Trigonal Ga7Sb4As3 from first principles

Ga7Sb4As3 was modelled from In7P4As3 (R3m; itself made from InP by substitution) by replacing In by Ga, then replacing P by Sb.

VASP relaxed the cell in PBE, with PBE PAW potentials (Ga_d, As, Sb), a 520 eV cutoff, Gaussian smearing of 0.1 eV. A copy was also relaxed with the machine-learned potential PET-OMAD-S.

Computing times, on virtual CPUs of a shared server
Method | k-points | One run
PBE (VASP) | 7×7×7 | 3.2 min on 12 CPUs
PET-OMAD-S | n/a | under 1 s on 1 CPU
One run is the wall time to compute the 14-atom cell from scratch, at fixed geometry with those k-points, plus any analysis of its bands, orbitals and charges, which differs between methods.

The crystal is trigonal (R3m). Its primitive cell in fractional coordinates:
a, b, c = 4.264, 4.264, 24.466 Å; α, β, γ = 90°, 95°, 120°
Sb 0.9294 0.9647 0.894
Sb 0.0737 0.5369 0.6106
Sb 0.6407 0.8204 0.4611
Sb 0.785 0.3925 0.1774
As 0.5016 0.2508 0.7524
As 0.2128 0.1064 0.3192
As 0.3572 0.6786 0.0358
Ga 0.0031 0.0016 0.0047
Ga 0.5698 0.2849 0.8548
Ga 0.1476 0.5738 0.7215
Ga 0.714 0.857 0.5711
Ga 0.2809 0.1405 0.4214
Ga 0.8587 0.4293 0.288
Ga 0.4254 0.7127 0.1381

At 0 K, PET-OMAD-S finds no imaginary vibration in a supercell of 56 atoms.

Method | Formation energy (eV/atom) | Volume per atom (Å³) | Bulk modulus (GPa)
PBE | −0.209 | 27.37 | n/a
PET-OMAD-S | −0.177 | 26.00 | 53

It has no band gap in PBE.